Pd2CuAg (C2/m)

Pd2CuAg was built from Pd2AuAg (C2/m; itself made from PdAu by substitution) by replacing Au by Cu.

How was it computed?
The DFT code relaxed the cell in PBE, with the DFT code's soft PAW datasets, plane waves to 420 eV, Gaussian smearing of 0.1 eV. A copy was also relaxed with the machine-learned potential PET-OMat-S.

Computing times, on virtual CPUs of a shared Intel Xeon (Granite Rapids) server
Method | k-points | One run
PBE | 14×14×8 | 3.1 min on 1 CPU
PET-OMat-S | n/a | under 1 s on 1 CPU
One run is the wall time to compute the 4-atom cell from scratch, at fixed geometry with those k-points, plus any analysis of its bands, orbitals and charges, which differs between methods.

The density of states is a broadened average over interpolated bands, and can be 20% or more from the value at the Fermi level itself. The Fermi velocity is from interpolated bands, which at times puts it 10 to 20% too low.

Where are the atoms?
data_Pd2CuAg
_symmetry_space_group_name_H-M 'C2/m'
_symmetry_Int_Tables_number 12
_cell_length_a 9.186
_cell_length_b 2.798
_cell_length_c 4.803
_cell_angle_alpha 90
_cell_angle_beta 101.69
_cell_angle_gamma 90
loop_
_atom_site_label
_atom_site_fract_x
_atom_site_fract_y
_atom_site_fract_z
Pd1 0.743 0 0.2404
Ag1 0 0.5 0.5
Cu1 0 0 0

What does the calculation predict?
Property | Method and value
Formation energy (eV/atom) | PBE gives −0.055, PET-OMat-S gives −0.065
Volume per atom (Å³) | PBE gives 15.11, PET-OMat-S gives 15.06
Bulk modulus (GPa) | PBE gives 140, PET-OMat-S gives 137
Density of states at E_F (states/eV per atom) | PBE gives 0.52
Shear modulus (GPa) | PBE gives 47, PET-OMat-S gives 46
Debye temperature from elasticity (K) | PBE gives 286, PET-OMat-S gives 283
Highest phonon at Γ (cm⁻¹) | PBE gives 211, PET-OMat-S gives 212
Mean Fermi velocity (10⁵ m/s) | PBE gives 5.7

It has no band gap in PBE, and the states at the Fermi level are mainly Pd d.

What is known of its stability?
At 0 K, PBE finds no imaginary vibration at the zone centre.